Relaxed structures: Sb2Se2Te

One point defect at a time was put into a sheet of strained Sb2Se2Te: Se vacancy (6-fold site); Se vacancy (3-fold site); Sb vacancy (next to 6 Se). The perfect cell has 35 atoms. Its lattice was held, and the atoms relaxed.

A sheet of Sb2Se2Te, under -1.5% of biaxial strain in its plane, relaxed in PBE (VASP):
35
Lattice="8.1562 7.0635 0 -10.1953 3.5318 0 0 0 19.9439" pbc="T T F"
Te 0 0 6.413
Te -6.117 3.532 6.413
Te -2.039 3.532 6.413
Te 2.039 3.532 6.413
Te -4.078 7.064 6.413
Te 0 7.064 6.413
Te 4.078 7.064 6.413
Sb -2.039 1.177 8.231
Sb -8.156 4.709 8.231
Sb -4.078 4.709 8.231
Sb 0 4.709 8.231
Sb 4.078 4.709 8.231
Sb -2.039 8.241 8.231
Sb 2.039 8.241 8.231
Se -4.078 2.354 10.102
Se 0 2.354 10.102
Se -6.117 5.886 10.102
Se -2.039 5.886 10.102
Se 2.039 5.886 10.102
Se 6.117 5.886 10.102
Se 0 9.418 10.102
Sb 0 0 11.994
Sb -6.117 3.532 11.994
Sb -2.039 3.532 11.994
Sb 2.039 3.532 11.994
Sb -4.078 7.064 11.994
Sb 0 7.064 11.994
Sb 4.078 7.064 11.994
Se -2.039 1.177 13.525
Se -8.156 4.709 13.525
Se -4.078 4.709 13.525
Se 0 4.709 13.525
Se 4.078 4.709 13.525
Se -2.039 8.241 13.525
Se 2.039 8.241 13.525

A neutral Se vacancy (6-fold site) in a sheet of Sb2Se2Te, under -1.5% of biaxial strain in its plane, 35-atom cell, relaxed in PBE (VASP):
34
Lattice="8.1562 7.0635 0 -10.1953 3.5318 0 0 0 19.9439" pbc="T T F"
Te 2.087 3.549 6.338
Te -2.078 3.565 6.338
Te -2.048 10.545 6.338
Te -6.091 3.507 6.459
Te -4.078 7.064 6.483
Te 0.008 7.098 6.459
Te 4.044 7.053 6.459
Sb -1.794 1.322 8.143
Sb 0.003 4.425 8.143
Sb -8.404 4.848 8.143
Sb 2.039 8.241 8.233
Sb -4.148 4.703 8.272
Sb 4.108 4.773 8.272
Sb -1.998 8.183 8.272
Se -6.129 5.845 10.08
Se -1.997 5.897 10.08
Se 6.087 5.917 10.08
Se -4.048 2.327 10.185
Se 2.001 5.874 10.185
Se 0.008 9.457 10.185
Sb -4.078 7.064 11.771
Sb -6.083 3.482 11.93
Sb 0.026 7.118 11.93
Sb 4.018 7.058 11.93
Sb 0.006 0.099 12.108
Sb -1.956 3.477 12.108
Sb 1.95 3.487 12.108
Se 3.954 4.536 13.447
Se -3.866 4.688 13.447
Se -2.127 8.435 13.447
Se 2.039 8.241 13.498
Se -2.081 1.19 13.627
Se -8.146 4.666 13.627
Se 0.032 4.739 13.627

A neutral Se vacancy (3-fold site) in a sheet of Sb2Se2Te, under -1.5% of biaxial strain in its plane, 35-atom cell, relaxed in PBE (VASP):
34
Lattice="8.1562 7.0635 0 -10.1953 3.5318 0 0 0 19.9439" pbc="T T F"
Te -6.11 3.519 6.415
Te -2.055 3.529 6.419
Te 2.047 3.544 6.415
Te -4.072 7.079 6.419
Te 0.01 7.051 6.419
Te 8.142 7.064 6.415
Te 4.078 7.064 6.479
Sb -8.156 4.709 8.182
Sb -4.073 4.707 8.219
Sb -0.001 4.714 8.219
Sb -2.043 8.238 8.219
Sb -2.057 1.197 8.28
Sb 4.104 4.715 8.28
Sb 2.031 8.215 8.28
Se 0.015 2.35 10.116
Se -4.117 2.369 10.115
Se 2.046 5.845 10.115
Se -6.129 5.876 10.116
Se -2.039 5.886 10.076
Se 6.149 5.913 10.115
Se -0.003 9.433 10.116
Sb 2.044 3.404 11.977
Sb -2.038 3.537 12.013
Sb -10.087 3.6 11.977
Sb -6.231 3.591 11.977
Sb -4.075 7.06 12.013
Sb -0.005 7.062 12.013
Sb 4.078 7.064 11.993
Se -2.004 1.17 13.486
Se -4.122 4.709 13.495
Se 0.022 4.671 13.495
Se 4.055 4.682 13.486
Se -2.017 8.278 13.495
Se 2.027 8.275 13.486

A neutral Sb vacancy (next to 6 Se) in a sheet of Sb2Se2Te, under -1.5% of biaxial strain in its plane, 35-atom cell, relaxed in PBE (VASP):
34
Lattice="8.1562 7.0635 0 -10.1953 3.5318 0 0 0 19.9439" pbc="T T F"
Te 0 0 6.395
Te -6.121 3.532 6.413
Te -2.037 3.528 6.413
Te 2.032 3.538 6.436
Te -4.076 7.067 6.413
Te 0.009 7.066 6.436
Te 4.076 7.054 6.436
Sb -2.041 1.17 8.227
Sb -8.161 4.715 8.227
Sb -4.078 4.709 8.203
Sb -2.032 8.242 8.227
Sb 0.028 4.654 8.294
Sb 4.112 4.76 8.294
Sb 1.978 8.244 8.294
Se -4.059 2.35 10.048
Se 0.023 2.364 10.033
Se -6.131 5.872 10.048
Se -2.044 5.905 10.048
Se 2.039 5.886 9.995
Se 6.098 5.901 10.033
Se -0.004 9.394 10.033
Sb -2.065 3.413 12.037
Sb -6.208 3.613 12.037
Sb -3.962 7.101 12.037
Sb 2.066 3.449 12.054
Sb -0.085 7.081 12.054
Sb 4.136 7.128 12.054
Se -2.18 1.228 13.533
Se 0.015 4.61 13.521
Se -4.078 4.709 13.481
Se -8.042 4.806 13.533
Se 4.157 4.771 13.521
Se -2.012 8.093 13.533
Se 1.946 8.278 13.521
